Relaxed structures: NaCl

In NaCl, a fraction x of the Cl atoms was replaced by I. Every composition used one cell of 8 atoms with 4 of these sites, and the atoms and the lattice relaxed.

NaCl (Fm-3m), relaxed in PBEsol (Quantum ESPRESSO):
{"group": "Fm-3m", "cell": {"a": 5.611}, "sites": [["Cl", "4b", 0, 0, 0.5], ["Na", "4a", 0, 0, 0]]}

Na4ICl3 (Pm-3m), relaxed in PBEsol (Quantum ESPRESSO):
{"group": "Pm-3m", "cell": {"a": 5.872}, "sites": [["Cl", "3d", 0, 0, 0.5], ["I", "1b", 0.5, 0.5, 0.5], ["Na", "1a", 0, 0, 0], ["Na", "3c", 0, 0.5, 0.5]]}

Na4ICl3 (Pm-3m), relaxed in PBE (VASP):
{"group": "Pm-3m", "cell": {"a": 5.951}, "sites": [["Cl", "3d", 0, 0, 0.5], ["I", "1b", 0.5, 0.5, 0.5], ["Na", "1a", 0, 0, 0], ["Na", "3c", 0, 0.5, 0.5]]}

Na4ICl3 (Pm-3m), relaxed in LDA (SIESTA):
{"group": "Pm-3m", "cell": {"a": 5.732}, "sites": [["Cl", "3d", 0, 0, 0.5], ["I", "1b", 0.5, 0.5, 0.5], ["Na", "1a", 0, 0, 0], ["Na", "3c", 0, 0.5, 0.5]]}

Na2ICl (P4/mmm), relaxed in PBEsol (Quantum ESPRESSO):
{"group": "P4/mmm", "cell": {"a": 4.311, "c": 6.061}, "sites": [["Cl", "1c", 0.5, 0.5, 0], ["I", "1b", 0, 0, 0.5], ["Na", "1a", 0, 0, 0], ["Na", "1d", 0.5, 0.5, 0.5]]}

Na2ICl (P4/mmm), relaxed in PBE (VASP):
{"group": "P4/mmm", "cell": {"a": 4.374, "c": 6.143}, "sites": [["Cl", "1c", 0.5, 0.5, 0], ["I", "1b", 0, 0, 0.5], ["Na", "1a", 0, 0, 0], ["Na", "1d", 0.5, 0.5, 0.5]]}

Na4I3Cl (Pm-3m), unstable to distortion according to a learned potential, relaxed in PBEsol (Quantum ESPRESSO):
{"group": "Pm-3m", "cell": {"a": 6.261}, "sites": [["Cl", "1a", 0, 0, 0], ["I", "3c", 0, 0.5, 0.5], ["Na", "1b", 0.5, 0.5, 0.5], ["Na", "3d", 0, 0, 0.5]]}

NaI (Fm-3m), relaxed in PBE (VASP):
{"group": "Fm-3m", "cell": {"a": 6.514}, "sites": [["I", "4b", 0, 0, 0.5], ["Na", "4a", 0, 0, 0]]}
